Relaxed structures: Mo3VS3Se5

In Mo3VS3Se5, one Se atom in 15 (site 4 of 5) was replaced by As, Sb or Te. All runs used one cell of 36 atoms, in which the atoms and the lattice relaxed.

Mo3VS3Se5 (P3m1), spin-polarized, relaxed in r2SCAN+D3(BJ):
{"group": "P3m1", "cell": {"a": 3.256, "c": 25.287}, "sites": [["Mo", "1b", "1/3", "2/3", 0.13], ["Mo", "1b", "1/3", "2/3", 0.624], ["Mo", "1c", "2/3", "1/3", 0.8717], ["S", "1b", "1/3", "2/3", 0.3191], ["S", "1b", "1/3", "2/3", 0.4342], ["S", "1c", "2/3", "1/3", 0.6836], ["Se", "1b", "1/3", "2/3", 0.8057], ["Se", "1b", "1/3", "2/3", 0.9378], ["Se", "1c", "2/3", "1/3", 0.0639], ["Se", "1c", "2/3", "1/3", 0.1961], ["Se", "1c", "2/3", "1/3", 0.5573], ["V", "1c", "2/3", "1/3", 0.3766]]}

Mo3VS3Se5 (P3m1), spin-polarized, relaxed in rVV10:
{"group": "P3m1", "cell": {"a": 3.306, "c": 25.422}, "sites": [["Mo", "1b", "1/3", "2/3", 0.131], ["Mo", "1b", "1/3", "2/3", 0.6233], ["Mo", "1c", "2/3", "1/3", 0.8714], ["S", "1b", "1/3", "2/3", 0.319], ["S", "1b", "1/3", "2/3", 0.4346], ["S", "1c", "2/3", "1/3", 0.6834], ["Se", "1b", "1/3", "2/3", 0.8044], ["Se", "1b", "1/3", "2/3", 0.9384], ["Se", "1c", "2/3", "1/3", 0.064], ["Se", "1c", "2/3", "1/3", 0.198], ["Se", "1c", "2/3", "1/3", 0.5557], ["V", "1c", "2/3", "1/3", 0.3767]]}

As substituting for Se (site 4 of 5) in Mo3VS3Se5 (P3m1), 1 in 15, spin-polarized, relaxed in r2SCAN+D3(BJ):
{"group": "P31m", "cell": {"a": 5.646, "c": 25.118}, "sites": [["As", "1a", 0, 0, 0.9391], ["Mo", "1a", 0, 0, 0.1259], ["Mo", "2b", "1/3", "2/3", 0.1256], ["Mo", "3c", 0, 0.3328, 0.8724], ["Mo", "3c", 0, 0.3333, 0.3754], ["S", "1a", 0, 0, 0.3153], ["S", "2b", "1/3", "2/3", 0.3153], ["S", "3c", 0, 0.3333, 0.6822], ["S", "3c", 0, 0.3333, 0.5662], ["Se", "1a", 0, 0, 0.4424], ["Se", "1a", 0, 0, 0.8061], ["Se", "2b", "1/3", "2/3", 0.4424], ["Se", "2b", "1/3", "2/3", 0.8055], ["Se", "2b", "1/3", "2/3", 0.9385], ["Se", "3c", 0, 0.3322, 0.0594], ["Se", "3c", 0, 0.3336, 0.1923], ["V", "1a", 0, 0, 0.6243], ["V", "2b", "1/3", "2/3", 0.6243]]}

As substituting for Se (site 4 of 5) in Mo3VS3Se5 (P3m1), 1 in 15, spin-polarized, relaxed in rVV10:
{"group": "P31m", "cell": {"a": 5.729, "c": 25.31}, "sites": [["As", "1a", 0, 0, 0.9388], ["Mo", "1a", 0, 0, 0.1268], ["Mo", "2b", "1/3", "2/3", 0.1267], ["Mo", "3c", 0, 0.3325, 0.8707], ["Mo", "3c", 0, 0.3333, 0.3762], ["S", "1a", 0, 0, 0.3159], ["S", "2b", "1/3", "2/3", 0.3159], ["S", "3c", 0, 0.3333, 0.6818], ["S", "3c", 0, 0.3334, 0.5657], ["Se", "1a", 0, 0, 0.4441], ["Se", "1a", 0, 0, 0.8036], ["Se", "2b", "1/3", "2/3", 0.4441], ["Se", "2b", "1/3", "2/3", 0.803], ["Se", "2b", "1/3", "2/3", 0.9377], ["Se", "3c", 0, 0.3324, 0.0596], ["Se", "3c", 0, 0.3335, 0.1941], ["V", "1a", 0, 0, 0.6239], ["V", "2b", "1/3", "2/3", 0.624]]}

Sb substituting for Se (site 4 of 5) in Mo3VS3Se5 (P3m1), 1 in 15, spin-polarized, relaxed in r2SCAN+D3(BJ):
{"group": "P31m", "cell": {"a": 5.636, "c": 25.547}, "sites": [["Mo", "1a", 0, 0, 0.131], ["Mo", "2b", "1/3", "2/3", 0.1315], ["Mo", "3c", 0, 0.3333, 0.3769], ["Mo", "3c", 0, 0.3359, 0.866], ["S", "1a", 0, 0, 0.3178], ["S", "2b", "1/3", "2/3", 0.3177], ["S", "3c", 0, 0.3331, 0.6787], ["S", "3c", 0, 0.3334, 0.5647], ["Sb", "1a", 0, 0, 0.9452], ["Se", "1a", 0, 0, 0.4428], ["Se", "1a", 0, 0, 0.8021], ["Se", "2b", "1/3", "2/3", 0.4428], ["Se", "2b", "1/3", "2/3", 0.8], ["Se", "2b", "1/3", "2/3", 0.9324], ["Se", "3c", 0, 0.3327, 0.1968], ["Se", "3c", 0, 0.3345, 0.0659], ["V", "1a", 0, 0, 0.6217], ["V", "2b", "1/3", "2/3", 0.6218]]}

Sb substituting for Se (site 4 of 5) in Mo3VS3Se5 (P3m1), 1 in 15, spin-polarized, relaxed in rVV10:
{"group": "P31m", "cell": {"a": 5.72, "c": 25.704}, "sites": [["Mo", "1a", 0, 0, 0.1315], ["Mo", "2b", "1/3", "2/3", 0.132], ["Mo", "3c", 0, 0.3333, 0.3776], ["Mo", "3c", 0, 0.3355, 0.8646], ["S", "1a", 0, 0, 0.3181], ["S", "2b", "1/3", "2/3", 0.3181], ["S", "3c", 0, 0.3331, 0.6787], ["S", "3c", 0, 0.3334, 0.5644], ["Sb", "1a", 0, 0, 0.9453], ["Se", "1a", 0, 0, 0.4445], ["Se", "1a", 0, 0, 0.7997], ["Se", "2b", "1/3", "2/3", 0.4445], ["Se", "2b", "1/3", "2/3", 0.7977], ["Se", "2b", "1/3", "2/3", 0.9319], ["Se", "3c", 0, 0.3327, 0.1982], ["Se", "3c", 0, 0.3346, 0.0655], ["V", "1a", 0, 0, 0.6216], ["V", "2b", "1/3", "2/3", 0.6217]]}

Te substituting for Se (site 4 of 5) in Mo3VS3Se5 (P3m1), 1 in 15, spin-polarized, relaxed in r2SCAN+D3(BJ):
{"group": "P31m", "cell": {"a": 5.657, "c": 25.438}, "sites": [["Mo", "1a", 0, 0, 0.1305], ["Mo", "2b", "1/3", "2/3", 0.1309], ["Mo", "3c", 0, 0.3333, 0.3769], ["Mo", "3c", 0, 0.3375, 0.8666], ["S", "1a", 0, 0, 0.3177], ["S", "2b", "1/3", "2/3", 0.3176], ["S", "3c", 0, 0.3332, 0.6795], ["S", "3c", 0, 0.3334, 0.5652], ["Se", "1a", 0, 0, 0.443], ["Se", "1a", 0, 0, 0.8024], ["Se", "2b", "1/3", "2/3", 0.443], ["Se", "2b", "1/3", "2/3", 0.8007], ["Se", "2b", "1/3", "2/3", 0.9325], ["Se", "3c", 0, 0.3329, 0.1963], ["Se", "3c", 0, 0.3346, 0.0652], ["Te", "1a", 0, 0, 0.9412], ["V", "1a", 0, 0, 0.6224], ["V", "2b", "1/3", "2/3", 0.6224]]}

Te substituting for Se (site 4 of 5) in Mo3VS3Se5 (P3m1), 1 in 15, spin-polarized, relaxed in rVV10:
{"group": "P31m", "cell": {"a": 5.741, "c": 25.58}, "sites": [["Mo", "1a", 0, 0, 0.1309], ["Mo", "2b", "1/3", "2/3", 0.1313], ["Mo", "3c", 0, 0.3333, 0.3775], ["Mo", "3c", 0, 0.3373, 0.8655], ["S", "1a", 0, 0, 0.3179], ["S", "2b", "1/3", "2/3", 0.3179], ["S", "3c", 0, 0.3332, 0.6795], ["S", "3c", 0, 0.3334, 0.5648], ["Se", "1a", 0, 0, 0.4447], ["Se", "1a", 0, 0, 0.8004], ["Se", "2b", "1/3", "2/3", 0.4447], ["Se", "2b", "1/3", "2/3", 0.7986], ["Se", "2b", "1/3", "2/3", 0.9323], ["Se", "3c", 0, 0.3328, 0.1976], ["Se", "3c", 0, 0.3347, 0.0646], ["Te", "1a", 0, 0, 0.9412], ["V", "1a", 0, 0, 0.6223], ["V", "2b", "1/3", "2/3", 0.6223]]}
